Sn3Ge8Si (P3m1)

The starting structure is that of Ge (P6_3/mmc), with 1/4 of the Ge replaced by Sn and 1/12 of the Ge replaced by Si in one ordered arrangement.

The geometry is from r2SCAN (our DFT code, 500 eV cutoff) under symmetry constraints. Values from PBEsol (our DFT code) and the machine-learned potential PET-MAD-S 1.6 follow a separate relaxation.

Computing times, on virtual CPUs of a shared AMD EPYC server
Method | k-points | One run
r2SCAN (our DFT code) | 7×7×1 | 41 s on 1 CPU
PBEsol (our DFT code) | 7×7×1 | 31 s on 1 CPU
MS-PBEl (VASP) | 7×7×1 | not given
r2SCAN (our DFT code, second run) | 7×7×1 | 20 s on 1 CPU
HSE06 (VASP) | 4×4×1 | not given
PET-MAD-S 1.6 | n/a | under 1 s on 1 CPU
One run is the wall time to compute the 12-atom cell from scratch, at fixed geometry with those k-points, plus any analysis of its bands, orbitals and charges, which differs between methods.

The hardness isn't simulated, but is estimated as 0.151 times the shear modulus, by Teter's empirical rule. In tests on known covalent crystals, that was typically within 20% of the measured hardness, and at times 50% off. It leaves out the hardening of real samples by alloying, dopants and other defects.

The crystal is trigonal (P3m1). Its primitive cell in extended XYZ format, in Å:
12
Lattice="2.0728 0 3.5902 2.0728 0 -3.5902 0 20.5703 0" pbc="T T T"
Si 0 0.442 0
Ge 0 2.851 0
Ge 2.073 6.497 1.197
Ge 0 7.272 0
Ge 0 9.74 0
Ge 2.073 13.386 1.197
Ge 0 14.159 0
Ge 0 16.626 0
Ge 2.073 20.272 1.197
Sn 2.073 3.841 1.197
Sn 2.073 10.725 1.197
Sn 2.073 17.61 1.197

At 0 K, r2SCAN finds no imaginary vibration at the zone centre. In r2SCAN it is unstable against its elements.

Property | Method and value
Formation energy (eV/atom) | r2SCAN gives 0.086, PBEsol gives 0.079, PET-MAD-S 1.6 gives 0.071
Volume per atom (Å³) | r2SCAN gives 25.51, PBEsol gives 25.37, PET-MAD-S 1.6 gives 25.75
Bulk modulus (GPa) | PBEsol gives 60, PET-MAD-S 1.6 gives 56
Vickers hardness estimate (GPa) | PBEsol gives 4.9, PET-MAD-S 1.6 gives 4.8

It has no band gap in r2SCAN. mBJ in the program VASP has no result, as it failed a test of convergence. The hybrid HSE06 in our DFT code has no result, as its electronic state failed the program's own checks.